Relaxed structures: Nb4Ru5Co

Films of Nb4Ru5Co were cut with (010), (100) or (110) faces. Each has the bulk's composition, and bare surfaces. Indices refer to the conventional cell of the ordered crystal (C2/m). The in-plane lattice was held at the bulk's, and all atoms relaxed.

The (010) surface of Nb4Ru5Co (C2/m), 8.4 Å film, relaxed in r2SCAN:
40
Lattice="13.3479 0.0289 0 -0.1798 5.3563 0 0 0 19.2649" pbc="T T F"
Nb 4.017 2.277 6.366
Nb 9.151 3.108 6.366
Ru 9.372 0.552 6.56
Ru 1.476 1.335 6.599
Nb 12.148 1.455 6.561
Nb 1.02 3.931 6.561
Ru 11.693 4.05 6.599
Ru 3.796 4.833 6.56
Ru 6.674 0.014 6.68
Co 6.584 2.693 6.786
Ru 10.508 2.331 8.517
Ru -0.09 2.678 8.505
Ru 2.661 3.055 8.517
Co 0 0 8.601
Nb 2.658 0.321 8.553
Nb 7.726 1.316 8.575
Ru 5.079 1.367 8.615
Ru 8.089 4.018 8.615
Nb 5.442 4.07 8.575
Nb 10.511 5.065 8.553
Ru 9.424 0.391 10.748
Ru 1.505 1.326 10.65
Nb 12.206 1.406 10.69
Nb 3.926 2.372 10.712
Co 6.584 2.693 10.664
Nb 9.242 3.013 10.712
Nb 0.962 3.979 10.69
Ru 11.663 4.06 10.65
Ru 3.744 4.994 10.748
Ru 6.674 0.014 10.76
Co 0 0 12.479
Ru -0.09 2.678 12.585
Nb 7.784 1.267 12.704
Ru 5.109 1.358 12.665
Ru 10.56 2.169 12.705
Ru 2.608 3.216 12.705
Ru 8.06 4.027 12.665
Nb 5.384 4.118 12.704
Nb 2.567 0.415 12.899
Nb 10.601 4.97 12.899

The (010) surface of Nb4Ru5Co (C2/m), 8.4 Å film, relaxed in PBEsol:
40
Lattice="13.2713 -0.0003 0 -0.1905 5.3296 0 0 0 19.2649" pbc="T T F"
Nb 4.001 2.259 6.391
Nb 9.079 3.071 6.391
Ru 9.314 0.518 6.58
Ru 1.459 1.331 6.617
Nb 12.074 1.408 6.58
Nb 1.007 3.922 6.58
Ru 11.622 3.998 6.617
Ru 3.766 4.812 6.58
Ru 6.636 0 6.709
Co 6.54 2.665 6.814
Ru 10.437 2.3 8.521
Ru -0.095 2.665 8.514
Ru 2.644 3.029 8.521
Co 0 0 8.598
Nb 2.643 0.31 8.559
Ru 5.056 1.34 8.629
Nb 7.686 1.297 8.6
Nb 5.394 4.032 8.6
Ru 8.025 3.99 8.629
Nb 10.438 5.019 8.559
Ru 1.485 1.325 10.636
Ru 11.596 4.004 10.636
Ru 9.375 0.364 10.744
Nb 12.125 1.367 10.665
Nb 3.898 2.354 10.706
Co 6.54 2.665 10.666
Nb 9.183 2.975 10.706
Nb 0.956 3.962 10.665
Ru 3.706 4.965 10.744
Ru 6.636 0 10.751
Co 0 0 12.451
Ru 5.082 1.334 12.648
Ru -0.095 2.665 12.555
Ru 7.999 3.996 12.648
Nb 7.737 1.257 12.685
Ru 10.497 2.147 12.685
Ru 2.584 3.183 12.685
Nb 5.343 4.073 12.685
Nb 2.539 0.406 12.874
Nb 10.542 4.923 12.874

The (100) surface of Nb4Ru5Co (C2/m), 13.3 Å film, relaxed in r2SCAN:
20
Lattice="4.2073 0 0 0 5.3593 0 0 0 25.0552" pbc="T T F"
Nb 2.104 2.081 6.585
Ru 2.104 4.602 6.733
Ru 0 1.237 7.741
Nb 0 3.871 7.999
Co 2.104 2.523 9.034
Ru 2.104 5.264 9.277
Nb 0 1.036 10.298
Ru 0 3.758 10.695
Nb 2.104 2.712 11.769
Ru 2.104 0.081 11.947
Ru 0 1.884 13.109
Nb 0 4.613 13.286
Ru 2.104 3.567 14.36
Nb 2.104 0.929 14.757
Ru 0 2.061 15.778
Co 0 4.802 16.021
Nb 2.104 3.454 17.056
Ru 2.104 0.728 17.314
Ru 0 2.723 18.322
Nb 0 5.244 18.47

The (100) surface of Nb4Ru5Co (C2/m), 13.3 Å film, relaxed in PBEsol:
20
Lattice="4.1759 0 0 0 5.333 0 0 0 25.0552" pbc="T T F"
Nb 2.088 2.125 6.633
Ru 2.088 4.65 6.731
Ru 0 1.236 7.767
Nb 0 3.875 8.026
Co 2.088 2.492 9.077
Ru 2.088 5.21 9.277
Nb 0 1.037 10.318
Ru 0 3.748 10.706
Nb 2.088 2.702 11.777
Ru 2.088 0.088 11.944
Ru 0 1.868 13.111
Nb 0 4.587 13.278
Ru 2.088 3.54 14.349
Nb 2.088 0.919 14.737
Ru 0 2.078 15.778
Co 0 4.797 15.978
Nb 2.088 3.414 17.03
Ru 2.088 0.719 17.288
Ru 0 2.638 18.324
Nb 0 5.164 18.422

The (110) surface of Nb4Ru5Co (C2/m), 11.9 Å film, relaxed in r2SCAN:
30
Lattice="5.3593 -0.0109 0 -2.4558 6.9995 0 0 0 24.2916" pbc="T T F"
Nb 1.366 6.385 6.704
Ru -1.23 6.242 6.829
Nb -0.54 3.636 7.194
Ru 1.996 3.757 7.402
Ru 2.796 1.197 8.147
Co 0.153 1.476 8.193
Nb 3.137 5.662 8.898
Ru 0.502 5.599 8.959
Ru 4.081 3.312 9.672
Nb 1.392 2.946 9.817
Nb 3.956 0.825 10.409
Ru 1.331 0.409 10.61
Ru 2.313 5.104 11.332
Nb -0.285 4.993 11.398
Co -0.005 2.523 12.146
Ru 2.674 2.518 12.146
Nb 0.275 0.054 12.893
Ru 0.58 6.931 12.96
Ru -1.341 4.637 13.682
Nb 1.393 4.21 13.883
Nb 3.957 2.089 14.475
Ru 1.268 1.724 14.62
Ru 2.391 6.436 15.333
Nb -0.244 6.373 15.394
Co -0.163 3.571 16.099
Ru 2.553 3.839 16.145
Ru 3.353 1.279 16.89
Nb 0.53 1.411 17.097
Ru -1.236 5.804 17.463
Nb 1.527 5.65 17.588

The (110) surface of Nb4Ru5Co (C2/m), 11.9 Å film, relaxed in PBEsol:
30
Lattice="5.333 0.0001 0 -2.4295 6.9523 0 0 0 24.2916" pbc="T T F"
Nb 1.398 6.37 6.75
Ru -1.194 6.226 6.868
Nb -0.522 3.632 7.228
Ru 2.009 3.765 7.431
Ru 2.774 1.214 8.182
Co 0.137 1.448 8.225
Nb 3.131 5.635 8.927
Ru 0.505 5.568 8.985
Ru 4.06 3.298 9.689
Nb 1.39 2.934 9.834
Nb 3.952 0.827 10.429
Ru 1.339 0.417 10.614
Ru 2.316 5.08 11.34
Nb -0.272 4.957 11.405
Co 0 2.508 12.146
Ru 2.667 2.508 12.146
Nb 0.272 0.059 12.887
Ru 0.588 6.888 12.952
Ru -1.339 4.599 13.678
Nb 1.381 4.19 13.862
Nb 3.943 2.082 14.458
Ru 1.273 1.718 14.603
Ru 2.399 6.4 15.307
Nb -0.228 6.333 15.365
Co -0.137 3.568 16.067
Ru 2.559 3.803 16.109
Ru 3.324 1.252 16.86
Nb 0.522 1.384 17.064
Ru -1.235 5.742 17.423
Nb 1.506 5.599 17.542
